Relaxed structures: Na2TaNbO6

In Na2TaNbO6, every Na atom was replaced by Li, Rb or Cs. Each began in the structure of Na2TaNbO6, and the atoms and the lattice relaxed within its symmetry.

Na2TaNbO6 (Fm-3m), unstable to distortion according to a learned potential, relaxed in revTPSS (VASP):
{"group": "Fm-3m", "cell": {"a": 7.936}, "sites": [["Na", "8c", 0.25, 0.25, 0.25], ["Nb", "4a", 0, 0, 0], ["O", "24e", 0, 0, 0.2499], ["Ta", "4b", 0, 0, 0.5]]}

Li2TaNbO6 (Fm-3m), unstable to distortion according to a learned potential, relaxed in r2SCAN (VASP):
{"group": "Fm-3m", "cell": {"a": 7.865}, "sites": [["Li", "8c", 0.25, 0.25, 0.25], ["Nb", "4a", 0, 0, 0], ["O", "24e", 0, 0, 0.2498], ["Ta", "4b", 0, 0, 0.5]]}

Li2TaNbO6 (Fm-3m), unstable to distortion according to a learned potential, relaxed in revTPSS (VASP):
{"group": "Fm-3m", "cell": {"a": 7.897}, "sites": [["Li", "8c", 0.25, 0.25, 0.25], ["Nb", "4a", 0, 0, 0], ["O", "24e", 0, 0, 0.2499], ["Ta", "4b", 0, 0, 0.5]]}

Rb2TaNbO6 (Fm-3m), unstable to distortion according to a learned potential, relaxed in r2SCAN (VASP):
{"group": "Fm-3m", "cell": {"a": 8.08}, "sites": [["Nb", "4a", 0, 0, 0], ["O", "24e", 0, 0, 0.2501], ["Rb", "8c", 0.25, 0.25, 0.25], ["Ta", "4b", 0, 0, 0.5]]}

Rb2TaNbO6 (Fm-3m), unstable to distortion according to a learned potential, relaxed in revTPSS (VASP):
{"group": "Fm-3m", "cell": {"a": 8.104}, "sites": [["Nb", "4a", 0, 0, 0], ["O", "24e", 0, 0, 0.2501], ["Rb", "8c", 0.25, 0.25, 0.25], ["Ta", "4b", 0, 0, 0.5]]}

Cs2TaNbO6 (Fm-3m), unstable to distortion according to a learned potential, relaxed in r2SCAN (VASP):
{"group": "Fm-3m", "cell": {"a": 8.239}, "sites": [["Cs", "8c", 0.25, 0.25, 0.25], ["Nb", "4a", 0, 0, 0], ["O", "24e", 0, 0, 0.2503], ["Ta", "4b", 0, 0, 0.5]]}

Cs2TaNbO6 (Fm-3m), unstable to distortion according to a learned potential, relaxed in revTPSS (VASP):
{"group": "Fm-3m", "cell": {"a": 8.249}, "sites": [["Cs", "8c", 0.25, 0.25, 0.25], ["Nb", "4a", 0, 0, 0], ["O", "24e", 0, 0, 0.2503], ["Ta", "4b", 0, 0, 0.5]]}
